Relaxed structures: WMo3S4Se4

Biaxial strain was applied to WMo3S4Se4 in the (001) plane. Positive strain is tensile. Indices refer to the conventional cell of the ordered crystal (Pm). The atoms and the rest of the lattice relaxed, so that the only stress is the imposed one.

WMo3S4Se4 (Pm), -2% biaxial strain in the (001) plane, relaxed in rev-vdW-DF2 (VASP):
{"group": "Pm", "cell": {"a": 5.486, "b": 3.169, "c": 12.853, "beta": 90.02}, "sites": [["Mo", "1a", 0.1682, 0, 0.2549], ["Mo", "1a", 0.8361, 0, 0.7452], ["Mo", "1b", 0.663, 0.5, 0.2552], ["S", "1a", 0.1673, 0, 0.6234], ["S", "1a", 0.8332, 0, 0.3755], ["S", "1b", 0.3313, 0.5, 0.3778], ["S", "1b", 0.3324, 0.5, 0.133], ["Se", "1a", 0.1683, 0, 0.8812], ["Se", "1a", 0.832, 0, 0.12], ["Se", "1b", 0.6674, 0.5, 0.879], ["Se", "1b", 0.6684, 0.5, 0.6102], ["W", "1b", 0.3326, 0.5, 0.7446]]}

WMo3S4Se4 (Pm), -1% biaxial strain in the (001) plane, relaxed in rev-vdW-DF2 (VASP):
{"group": "Pm", "cell": {"a": 5.542, "b": 3.202, "c": 12.793, "beta": 90.02}, "sites": [["Mo", "1a", 0.1682, 0, 0.2549], ["Mo", "1a", 0.8366, 0, 0.7452], ["Mo", "1b", 0.6625, 0.5, 0.2552], ["S", "1a", 0.1677, 0, 0.6238], ["S", "1a", 0.833, 0, 0.3751], ["S", "1b", 0.3311, 0.5, 0.3776], ["S", "1b", 0.3322, 0.5, 0.1332], ["Se", "1a", 0.1686, 0, 0.881], ["Se", "1a", 0.8318, 0, 0.1203], ["Se", "1b", 0.6674, 0.5, 0.8786], ["Se", "1b", 0.6685, 0.5, 0.6106], ["W", "1b", 0.3325, 0.5, 0.7446]]}

WMo3S4Se4 (Pm), +1% biaxial strain in the (001) plane, relaxed in rev-vdW-DF2 (VASP):
{"group": "Pm", "cell": {"a": 5.654, "b": 3.266, "c": 12.675, "beta": 90.0}, "sites": [["Mo", "1a", 0.1687, 0, 0.7452], ["Mo", "1a", 0.837, 0, 0.2547], ["Mo", "1b", 0.662, 0.5, 0.7449], ["S", "1a", 0.1681, 0, 0.3756], ["S", "1a", 0.8329, 0, 0.6256], ["S", "1b", 0.3309, 0.5, 0.6228], ["S", "1b", 0.3323, 0.5, 0.8664], ["Se", "1a", 0.1688, 0, 0.1195], ["Se", "1a", 0.8318, 0, 0.8791], ["Se", "1b", 0.667, 0.5, 0.1222], ["Se", "1b", 0.6683, 0.5, 0.3886], ["W", "1b", 0.3321, 0.5, 0.2553]]}

WMo3S4Se4 (Pm), +2% biaxial strain in the (001) plane, relaxed in rev-vdW-DF2 (VASP):
{"group": "Pm", "cell": {"a": 5.71, "b": 3.299, "c": 12.62, "beta": 90.01}, "sites": [["Mo", "1a", 0.1689, 0, 0.2548], ["Mo", "1a", 0.8373, 0, 0.7453], ["Mo", "1b", 0.6617, 0.5, 0.2551], ["S", "1a", 0.1683, 0, 0.6248], ["S", "1a", 0.833, 0, 0.374], ["S", "1b", 0.3309, 0.5, 0.377], ["S", "1b", 0.3323, 0.5, 0.1338], ["Se", "1a", 0.1691, 0, 0.8802], ["Se", "1a", 0.8317, 0, 0.1212], ["Se", "1b", 0.6669, 0.5, 0.8774], ["Se", "1b", 0.6681, 0.5, 0.6118], ["W", "1b", 0.3319, 0.5, 0.7447]]}

WMo3S4Se4 (Pm), +2% biaxial strain in the (001) plane, other dimensions held, relaxed in rev-vdW-DF2 (VASP):
{"group": "Pm", "cell": {"a": 5.71, "b": 3.299, "c": 12.725, "beta": 90.02}, "sites": [["Mo", "1a", 0.1689, 0, 0.2548], ["Mo", "1a", 0.8373, 0, 0.7453], ["Mo", "1b", 0.6617, 0.5, 0.2551], ["S", "1a", 0.1683, 0, 0.6258], ["S", "1a", 0.8329, 0, 0.3731], ["S", "1b", 0.331, 0.5, 0.376], ["S", "1b", 0.3322, 0.5, 0.1348], ["Se", "1a", 0.169, 0, 0.8792], ["Se", "1a", 0.8317, 0, 0.1221], ["Se", "1b", 0.667, 0.5, 0.8764], ["Se", "1b", 0.6681, 0.5, 0.6128], ["W", "1b", 0.3319, 0.5, 0.7447]]}
